Relaxed structures: ZnSiPBi

Hydrostatic pressure was applied to ZnSiPBi. The atoms and the lattice relaxed at each pressure.

ZnSiPBi (R3m), at 0.5 GPa, relaxed in PBE (VASP):
{"group": "R3m", "cell": {"a": 4.046, "c": 21.077}, "sites": [["Bi", "3a", 0, 0, 0.1187], ["P", "3a", 0, 0, 0.6257], ["Si", "3a", 0, 0, 0.9909], ["Zn", "3a", 0, 0, 0.5147]]}

ZnSiPBi (R3m), at 1 GPa, relaxed in PBE (VASP):
{"group": "R3m", "cell": {"a": 4.03, "c": 21.033}, "sites": [["Bi", "3a", 0, 0, 0.1186], ["P", "3a", 0, 0, 0.6257], ["Si", "3a", 0, 0, 0.9909], ["Zn", "3a", 0, 0, 0.5148]]}

ZnSiPBi (R3m), at 1.5 GPa, relaxed in PBE (VASP):
{"group": "R3m", "cell": {"a": 4.014, "c": 20.995}, "sites": [["Bi", "3a", 0, 0, 0.1185], ["P", "3a", 0, 0, 0.6258], ["Si", "3a", 0, 0, 0.9909], ["Zn", "3a", 0, 0, 0.5148]]}

ZnSiPBi (R3m), at 2 GPa, relaxed in PBE (VASP):
{"group": "R3m", "cell": {"a": 3.999, "c": 20.962}, "sites": [["Bi", "3a", 0, 0, 0.8816], ["P", "3a", 0, 0, 0.3743], ["Si", "3a", 0, 0, 0.009], ["Zn", "3a", 0, 0, 0.4851]]}
